Relaxed structures: Sr2Pd

The outermost plane of Sr on both faces of a (001) film of Sr2Pd was replaced by Ca, Ba or La. The film has 6 atoms in its cell. They relaxed, at the in-plane lattice that an earlier step gave it.

A (001) film of Sr2Pd, about 10 Å thick, relaxed in PBEsol (our DFT code):
6
Lattice="0 -4.7022 0 4.1184 2.3511 0 0 0 21.0645" pbc="T T F"
Sr 3.435 -1.176 6.01
Pd 2.047 -3.527 7.414
Sr 0.696 -1.176 8.838
Sr 0.696 -3.527 12.227
Pd 2.047 -1.176 13.65
Sr 3.435 1.176 15.055

A (001) film of Sr2Pd, about 10 Å thick, relaxed in SOGGA (VASP):
6
Lattice="0 -4.7022 0 4.1184 2.3511 0 0 0 21.0645" pbc="T T F"
Sr 3.435 -1.176 6.009
Pd 2.047 -3.527 7.419
Sr 0.696 -1.176 8.847
Sr 0.696 -3.527 12.218
Pd 2.047 -1.176 13.645
Sr 3.435 1.176 15.055

A (001) film of Sr2Pd, about 10 Å thick, relaxed in r2SCAN (GPAW):
6
Lattice="0 -4.7022 0 4.1184 2.3511 0 0 0 21.0645" pbc="T T F"
Sr 3.433 -1.176 5.787
Pd 2.05 -3.527 7.236
Sr 0.695 -1.176 8.737
Sr 0.695 -3.527 12.327
Pd 2.05 -1.176 13.828
Sr 3.433 1.176 15.277

A (001) film of Sr2Pd, about 10 Å thick, with Ca for the outermost Sr, relaxed in PBEsol (our DFT code):
6
Lattice="0 -4.7022 0 4.1184 2.3511 0 0 0 22.0445" pbc="T T F"
Ca 3.434 -1.176 6.685
Pd 2.048 -3.527 7.83
Sr 0.695 -1.176 9.301
Sr 0.695 -3.527 12.743
Pd 2.048 -1.176 14.214
Ca 3.434 1.176 15.36

A (001) film of Sr2Pd, about 10 Å thick, with Ca for the outermost Sr, relaxed in SOGGA (VASP):
6
Lattice="0 -4.7022 0 4.1184 2.3511 0 0 0 22.0445" pbc="T T F"
Ca 3.435 -1.176 6.688
Pd 2.048 -3.527 7.837
Sr 0.695 -1.176 9.314
Sr 0.695 -3.527 12.73
Pd 2.048 -1.176 14.207
Ca 3.435 1.176 15.356

A (001) film of Sr2Pd, about 10 Å thick, with Ca for the outermost Sr, relaxed in r2SCAN (GPAW):
6
Lattice="0 -4.7022 0 4.1184 2.3511 0 0 0 22.0445" pbc="T T F"
Ca 3.433 -1.176 6.466
Pd 2.051 -3.527 7.646
Sr 0.694 -1.176 9.197
Sr 0.694 -3.527 12.847
Pd 2.051 -1.176 14.398
Ca 3.433 1.176 15.578

A (001) film of Sr2Pd, about 10 Å thick, with La for the outermost Sr, relaxed in PBEsol (our DFT code):
6
Lattice="0 -4.7022 0 4.1184 2.3511 0 0 0 22.0445" pbc="T T F"
La 3.429 -1.176 6.473
Pd 2.058 -3.527 7.598
Sr 0.69 -1.176 9.227
Sr 0.69 -3.527 12.817
Pd 2.058 -1.176 14.446
La 3.429 1.176 15.571

A (001) film of Sr2Pd, about 10 Å thick, with La for the outermost Sr, relaxed in SOGGA (VASP):
6
Lattice="0 -4.7022 0 4.1184 2.3511 0 0 0 22.0445" pbc="T T F"
La 3.429 -1.176 6.488
Pd 2.058 -3.527 7.6
Sr 0.69 -1.176 9.241
Sr 0.69 -3.527 12.804
Pd 2.058 -1.176 14.445
La 3.429 1.176 15.556
